Relaxed structures: MgZn3O4

Films of MgZn3O4 with (11-20) faces were cut to different thicknesses. Each has the bulk's composition, and bare surfaces. The in-plane lattice was held at the bulk's, and all atoms relaxed.

The (11-20) surface of MgZn3O4 (P3m1), 4.9 Å film, relaxed in PBE (VASP):
24
Lattice="10.5198 0 0 0 5.7031 0 0 0 16.2927" pbc="T T F"
O 3.265 0.978 6.484
O 8.618 0.999 6.506
O 0.649 4.73 6.54
O 5.944 4.691 6.494
Mg 10.507 0.824 6.615
Zn 5.128 0.691 6.699
Zn 2.506 4.936 6.711
Zn 7.801 5.013 6.709
O 5.92 1.829 8.146
O 0.651 1.879 8.146
Zn 2.662 1.935 8.146
Zn 7.95 1.933 8.146
Zn 5.344 3.728 8.146
Mg 0.029 3.76 8.146
O 3.321 3.812 8.146
O 8.559 3.833 8.146
Zn 5.128 0.691 9.593
Zn 2.506 4.936 9.582
Zn 7.801 5.013 9.584
Mg 10.507 0.824 9.678
O 3.265 0.978 9.809
O 8.618 0.999 9.787
O 0.649 4.73 9.753
O 5.944 4.691 9.799

The (11-20) surface of MgZn3O4 (P3m1), 6.6 Å film, relaxed in PBE (VASP):
32
Lattice="10.5198 0 0 0 5.7031 0 0 0 17.939" pbc="T T F"
O 3.264 0.969 6.468
O 8.605 0.98 6.479
O 5.944 4.72 6.501
Mg 10.492 0.822 6.617
O 0.649 4.743 6.55
Zn 5.123 0.712 6.754
Zn 2.503 4.942 6.77
Zn 7.801 4.998 6.791
Zn 7.926 1.94 8.041
O 0.629 1.874 8.135
Zn 2.633 1.928 8.072
O 5.915 1.856 8.148
Zn 5.302 3.744 8.074
Mg 0.036 3.766 8.12
O 3.288 3.807 8.17
O 8.565 3.824 8.175
Mg 0.036 0.915 9.819
O 3.288 0.955 9.769
O 8.565 0.972 9.764
O 0.629 4.725 9.804
O 5.915 4.707 9.791
Zn 5.302 0.892 9.865
Zn 2.633 4.779 9.867
Zn 7.926 4.792 9.898
Zn 7.801 2.147 11.148
Zn 2.503 2.09 11.169
Zn 5.123 3.564 11.185
Mg 10.492 3.674 11.322
O 0.649 1.891 11.389
O 5.944 1.868 11.438
O 3.264 3.821 11.471
O 8.605 3.832 11.46

The (11-20) surface of MgZn3O4 (P3m1), 8.2 Å film, relaxed in PBE (VASP):
40
Lattice="10.5198 0 0 0 5.7031 0 0 0 19.5854" pbc="T T F"
O 3.256 0.976 6.477
O 8.6 0.983 6.498
O 0.643 4.748 6.539
O 5.931 4.721 6.498
Mg 10.489 0.829 6.616
Zn 5.117 0.718 6.738
Zn 2.498 4.943 6.748
Zn 7.789 5 6.76
O 0.626 1.884 8.132
Zn 2.633 1.917 8.106
O 5.912 1.868 8.136
Zn 7.933 1.919 8.094
Mg 0.033 3.773 8.116
O 3.287 3.8 8.143
Zn 5.302 3.762 8.101
O 8.562 3.814 8.144
Mg 0.052 0.93 9.793
Zn 5.278 0.921 9.793
O 3.253 0.96 9.793
O 8.566 0.973 9.793
O 0.617 4.718 9.793
O 5.901 4.718 9.793
Zn 2.627 4.752 9.793
Zn 7.915 4.776 9.793
O 5.912 1.868 11.449
O 3.287 3.8 11.442
O 8.562 3.814 11.441
O 0.626 1.884 11.453
Zn 2.633 1.917 11.479
Zn 7.933 1.919 11.491
Mg 0.033 3.773 11.47
Zn 5.302 3.762 11.485
Zn 5.117 0.718 12.847
Zn 2.498 4.943 12.837
Zn 7.789 5 12.826
Mg 10.489 0.829 12.969
O 0.643 4.748 13.046
O 3.256 0.976 13.108
O 8.6 0.983 13.088
O 5.931 4.721 13.087
